Relaxed structures: TiCr2SiC4

In TiCr2SiC4, every Ti atom was replaced by V, Zr or Hf. Each began in the structure of TiCr2SiC4, and the atoms and the lattice relaxed within its symmetry.

TiCr2SiC4 (P3m1), relaxed in optPBE-vdW (VASP):
{"group": "P3m1", "cell": {"a": 3.228, "c": 9.877}, "sites": [["C", "1a", 0, 0, 0.736], ["C", "1b", "1/3", "2/3", 0.0241], ["C", "1b", "1/3", "2/3", 0.4804], ["C", "1c", "2/3", "1/3", 0.2339], ["Cr", "1b", "1/3", "2/3", 0.2224], ["Cr", "1c", "2/3", "1/3", 0.4228], ["Si", "1b", "1/3", "2/3", 0.6816], ["Ti", "1a", 0, 0, 0.9507]]}

TiCr2SiC4 (P3m1), relaxed in AM05 (VASP):
{"group": "P3m1", "cell": {"a": 3.2, "c": 9.627}, "sites": [["C", "1a", 0, 0, 0.7355], ["C", "1b", "1/3", "2/3", 0.0259], ["C", "1b", "1/3", "2/3", 0.4761], ["C", "1c", "2/3", "1/3", 0.2317], ["Cr", "1b", "1/3", "2/3", 0.2265], ["Cr", "1c", "2/3", "1/3", 0.4232], ["Si", "1b", "1/3", "2/3", 0.6808], ["Ti", "1a", 0, 0, 0.9523]]}

TiCr2SiC4 (P3m1), relaxed in TPSS (VASP):
{"group": "P3m1", "cell": {"a": 3.221, "c": 9.756}, "sites": [["C", "1a", 0, 0, 0.7345], ["C", "1b", "1/3", "2/3", 0.0252], ["C", "1b", "1/3", "2/3", 0.4785], ["C", "1c", "2/3", "1/3", 0.232], ["Cr", "1b", "1/3", "2/3", 0.2263], ["Cr", "1c", "2/3", "1/3", 0.4231], ["Si", "1b", "1/3", "2/3", 0.6808], ["Ti", "1a", 0, 0, 0.9515]]}

TiCr2SiC4 (P3m1), relaxed in WC (SIESTA):
{"group": "P3m1", "cell": {"a": 3.217, "c": 9.683}, "sites": [["C", "1a", 0, 0, 0.7366], ["C", "1b", "1/3", "2/3", 0.0256], ["C", "1b", "1/3", "2/3", 0.4756], ["C", "1c", "2/3", "1/3", 0.2314], ["Cr", "1b", "1/3", "2/3", 0.226], ["Cr", "1c", "2/3", "1/3", 0.4231], ["Si", "1b", "1/3", "2/3", 0.6809], ["Ti", "1a", 0, 0, 0.9527]]}

VCr2SiC4 (P3m1), relaxed in PBEsol (our DFT code):
{"group": "P3m1", "cell": {"a": 3.197, "c": 9.266}, "sites": [["C", "1a", 0, 0, 0.7454], ["C", "1b", "1/3", "2/3", 0.0092], ["C", "1b", "1/3", "2/3", 0.4748], ["C", "1c", "2/3", "1/3", 0.2245], ["Cr", "1b", "1/3", "2/3", 0.2306], ["Cr", "1c", "2/3", "1/3", 0.4262], ["Si", "1b", "1/3", "2/3", 0.6832], ["V", "1a", 0, 0, 0.9581]]}

VCr2SiC4 (P3m1), relaxed in AM05 (VASP):
{"group": "P3m1", "cell": {"a": 3.197, "c": 9.234}, "sites": [["C", "1a", 0, 0, 0.7455], ["C", "1b", "1/3", "2/3", 0.009], ["C", "1b", "1/3", "2/3", 0.4743], ["C", "1c", "2/3", "1/3", 0.2241], ["Cr", "1b", "1/3", "2/3", 0.231], ["Cr", "1c", "2/3", "1/3", 0.4264], ["Si", "1b", "1/3", "2/3", 0.6832], ["V", "1a", 0, 0, 0.9585]]}

VCr2SiC4 (P3m1), relaxed in TPSS (VASP):
{"group": "P3m1", "cell": {"a": 3.216, "c": 9.369}, "sites": [["C", "1a", 0, 0, 0.7438], ["C", "1b", "1/3", "2/3", 0.0086], ["C", "1b", "1/3", "2/3", 0.4771], ["C", "1c", "2/3", "1/3", 0.2248], ["Cr", "1b", "1/3", "2/3", 0.2317], ["Cr", "1c", "2/3", "1/3", 0.4261], ["Si", "1b", "1/3", "2/3", 0.6831], ["V", "1a", 0, 0, 0.9569]]}

VCr2SiC4 (P3m1), relaxed in HSE06 (our DFT code):
{"group": "P3m1", "cell": {"a": 3.189, "c": 9.27}, "sites": [["C", "1a", 0, 0, 0.7449], ["C", "1b", "1/3", "2/3", 0.0082], ["C", "1b", "1/3", "2/3", 0.4739], ["C", "1c", "2/3", "1/3", 0.2269], ["Cr", "1b", "1/3", "2/3", 0.2329], ["Cr", "1c", "2/3", "1/3", 0.4248], ["Si", "1b", "1/3", "2/3", 0.6828], ["V", "1a", 0, 0, 0.9576]]}

ZrCr2SiC4 (P3m1), relaxed in r2SCAN (our DFT code):
{"group": "P3m1", "cell": {"a": 3.266, "c": 10.056}, "sites": [["C", "1a", 0, 0, 0.722], ["C", "1b", "1/3", "2/3", 0.041], ["C", "1b", "1/3", "2/3", 0.4728], ["C", "1c", "2/3", "1/3", 0.2419], ["Cr", "1b", "1/3", "2/3", 0.2337], ["Cr", "1c", "2/3", "1/3", 0.4235], ["Si", "1b", "1/3", "2/3", 0.668], ["Zr", "1a", 0, 0, 0.9489]]}

ZrCr2SiC4 (P3m1), relaxed in PBEsol (our DFT code):
{"group": "P3m1", "cell": {"a": 3.254, "c": 9.952}, "sites": [["C", "1a", 0, 0, 0.722], ["C", "1b", "1/3", "2/3", 0.0428], ["C", "1b", "1/3", "2/3", 0.4706], ["C", "1c", "2/3", "1/3", 0.2397], ["Cr", "1b", "1/3", "2/3", 0.2357], ["Cr", "1c", "2/3", "1/3", 0.4241], ["Si", "1b", "1/3", "2/3", 0.668], ["Zr", "1a", 0, 0, 0.9491]]}

ZrCr2SiC4 (P3m1), relaxed in AM05 (VASP):
{"group": "P3m1", "cell": {"a": 3.253, "c": 9.925}, "sites": [["C", "1a", 0, 0, 0.7216], ["C", "1b", "1/3", "2/3", 0.043], ["C", "1b", "1/3", "2/3", 0.4699], ["C", "1c", "2/3", "1/3", 0.2395], ["Cr", "1b", "1/3", "2/3", 0.2366], ["Cr", "1c", "2/3", "1/3", 0.4244], ["Si", "1b", "1/3", "2/3", 0.6677], ["Zr", "1a", 0, 0, 0.9493]]}

ZrCr2SiC4 (P3m1), relaxed in TPSS (VASP):
{"group": "P3m1", "cell": {"a": 3.275, "c": 10.046}, "sites": [["C", "1a", 0, 0, 0.7213], ["C", "1b", "1/3", "2/3", 0.0417], ["C", "1b", "1/3", "2/3", 0.4725], ["C", "1c", "2/3", "1/3", 0.2397], ["Cr", "1b", "1/3", "2/3", 0.2358], ["Cr", "1c", "2/3", "1/3", 0.4241], ["Si", "1b", "1/3", "2/3", 0.6681], ["Zr", "1a", 0, 0, 0.9488]]}

ZrCr2SiC4 (P3m1), relaxed in HSE06 (our DFT code):
{"group": "P3m1", "cell": {"a": 3.255, "c": 9.957}, "sites": [["C", "1a", 0, 0, 0.7217], ["C", "1b", "1/3", "2/3", 0.0421], ["C", "1b", "1/3", "2/3", 0.4692], ["C", "1c", "2/3", "1/3", 0.2415], ["Cr", "1b", "1/3", "2/3", 0.2372], ["Cr", "1c", "2/3", "1/3", 0.4225], ["Si", "1b", "1/3", "2/3", 0.6675], ["Zr", "1a", 0, 0, 0.9503]]}

HfCr2SiC4 (P3m1), relaxed in PBEsol (our DFT code):
{"group": "P3m1", "cell": {"a": 3.25, "c": 9.9}, "sites": [["C", "1a", 0, 0, 0.7247], ["C", "1b", "1/3", "2/3", 0.0397], ["C", "1b", "1/3", "2/3", 0.4717], ["C", "1c", "2/3", "1/3", 0.2391], ["Cr", "1b", "1/3", "2/3", 0.2337], ["Cr", "1c", "2/3", "1/3", 0.4242], ["Hf", "1a", 0, 0, 0.9493], ["Si", "1b", "1/3", "2/3", 0.6696]]}

HfCr2SiC4 (P3m1), relaxed in optPBE-vdW (VASP):
{"group": "P3m1", "cell": {"a": 3.284, "c": 10.098}, "sites": [["C", "1a", 0, 0, 0.7256], ["C", "1b", "1/3", "2/3", 0.0378], ["C", "1b", "1/3", "2/3", 0.4751], ["C", "1c", "2/3", "1/3", 0.2404], ["Cr", "1b", "1/3", "2/3", 0.2304], ["Cr", "1c", "2/3", "1/3", 0.4237], ["Hf", "1a", 0, 0, 0.9486], ["Si", "1b", "1/3", "2/3", 0.6703]]}

HfCr2SiC4 (P3m1), relaxed in AM05 (VASP):
{"group": "P3m1", "cell": {"a": 3.249, "c": 9.871}, "sites": [["C", "1a", 0, 0, 0.7246], ["C", "1b", "1/3", "2/3", 0.0399], ["C", "1b", "1/3", "2/3", 0.4712], ["C", "1c", "2/3", "1/3", 0.2388], ["Cr", "1b", "1/3", "2/3", 0.2343], ["Cr", "1c", "2/3", "1/3", 0.4244], ["Hf", "1a", 0, 0, 0.9494], ["Si", "1b", "1/3", "2/3", 0.6693]]}

HfCr2SiC4 (P3m1), relaxed in TPSS (VASP):
{"group": "P3m1", "cell": {"a": 3.271, "c": 9.991}, "sites": [["C", "1a", 0, 0, 0.7241], ["C", "1b", "1/3", "2/3", 0.0387], ["C", "1b", "1/3", "2/3", 0.4736], ["C", "1c", "2/3", "1/3", 0.2389], ["Cr", "1b", "1/3", "2/3", 0.2337], ["Cr", "1c", "2/3", "1/3", 0.4242], ["Hf", "1a", 0, 0, 0.949], ["Si", "1b", "1/3", "2/3", 0.6697]]}

HfCr2SiC4 (P3m1), relaxed in HSE06 (our DFT code):
{"group": "P3m1", "cell": {"a": 3.254, "c": 9.91}, "sites": [["C", "1a", 0, 0, 0.7237], ["C", "1b", "1/3", "2/3", 0.0398], ["C", "1b", "1/3", "2/3", 0.4698], ["C", "1c", "2/3", "1/3", 0.2408], ["Cr", "1b", "1/3", "2/3", 0.2361], ["Cr", "1c", "2/3", "1/3", 0.4228], ["Hf", "1a", 0, 0, 0.9504], ["Si", "1b", "1/3", "2/3", 0.6685]]}

HfCr2SiC4 (P3m1), relaxed in WC (SIESTA):
{"group": "P3m1", "cell": {"a": 3.267, "c": 9.927}, "sites": [["C", "1a", 0, 0, 0.7256], ["C", "1b", "1/3", "2/3", 0.0397], ["C", "1b", "1/3", "2/3", 0.4706], ["C", "1c", "2/3", "1/3", 0.2384], ["Cr", "1b", "1/3", "2/3", 0.2341], ["Cr", "1c", "2/3", "1/3", 0.4243], ["Hf", "1a", 0, 0, 0.9498], ["Si", "1b", "1/3", "2/3", 0.6695]]}

ZrCr2SiC4 (P3m1), held on the lattice of TiCr2SiC4, relaxed in r2SCAN (our DFT code):
{"group": "P3m1", "cell": {"a": 3.207, "c": 9.777}, "sites": [["C", "1a", 0, 0, 0.7206], ["C", "1b", "1/3", "2/3", 0.0417], ["C", "1b", "1/3", "2/3", 0.4726], ["C", "1c", "2/3", "1/3", 0.2394], ["Cr", "1b", "1/3", "2/3", 0.2364], ["Cr", "1c", "2/3", "1/3", 0.4256], ["Si", "1b", "1/3", "2/3", 0.6681], ["Zr", "1a", 0, 0, 0.9475]]}

ZrCr2SiC4 (P3m1), held on the lattice of TiCr2SiC4, relaxed in PBEsol (our DFT code):
{"group": "P3m1", "cell": {"a": 3.201, "c": 9.652}, "sites": [["C", "1a", 0, 0, 0.72], ["C", "1b", "1/3", "2/3", 0.0431], ["C", "1b", "1/3", "2/3", 0.4696], ["C", "1c", "2/3", "1/3", 0.2371], ["Cr", "1b", "1/3", "2/3", 0.2391], ["Cr", "1c", "2/3", "1/3", 0.4273], ["Si", "1b", "1/3", "2/3", 0.6679], ["Zr", "1a", 0, 0, 0.9479]]}

ZrCr2SiC4 (P3m1), held on the lattice of TiCr2SiC4, relaxed in AM05 (VASP):
{"group": "P3m1", "cell": {"a": 3.2, "c": 9.627}, "sites": [["C", "1a", 0, 0, 0.7196], ["C", "1b", "1/3", "2/3", 0.0433], ["C", "1b", "1/3", "2/3", 0.4689], ["C", "1c", "2/3", "1/3", 0.2369], ["Cr", "1b", "1/3", "2/3", 0.2398], ["Cr", "1c", "2/3", "1/3", 0.4278], ["Si", "1b", "1/3", "2/3", 0.6676], ["Zr", "1a", 0, 0, 0.9481]]}

ZrCr2SiC4 (P3m1), held on the lattice of TiCr2SiC4, relaxed in TPSS (VASP):
{"group": "P3m1", "cell": {"a": 3.221, "c": 9.758}, "sites": [["C", "1a", 0, 0, 0.7196], ["C", "1b", "1/3", "2/3", 0.0422], ["C", "1b", "1/3", "2/3", 0.4718], ["C", "1c", "2/3", "1/3", 0.2371], ["Cr", "1b", "1/3", "2/3", 0.2389], ["Cr", "1c", "2/3", "1/3", 0.4268], ["Si", "1b", "1/3", "2/3", 0.6681], ["Zr", "1a", 0, 0, 0.9475]]}

ZrCr2SiC4 (P3m1), held on the lattice of TiCr2SiC4, relaxed in HSE06 (our DFT code):
{"group": "P3m1", "cell": {"a": 3.196, "c": 9.665}, "sites": [["C", "1a", 0, 0, 0.7207], ["C", "1b", "1/3", "2/3", 0.0424], ["C", "1b", "1/3", "2/3", 0.4698], ["C", "1c", "2/3", "1/3", 0.2388], ["Cr", "1b", "1/3", "2/3", 0.2388], ["Cr", "1c", "2/3", "1/3", 0.4248], ["Si", "1b", "1/3", "2/3", 0.6679], ["Zr", "1a", 0, 0, 0.9487]]}
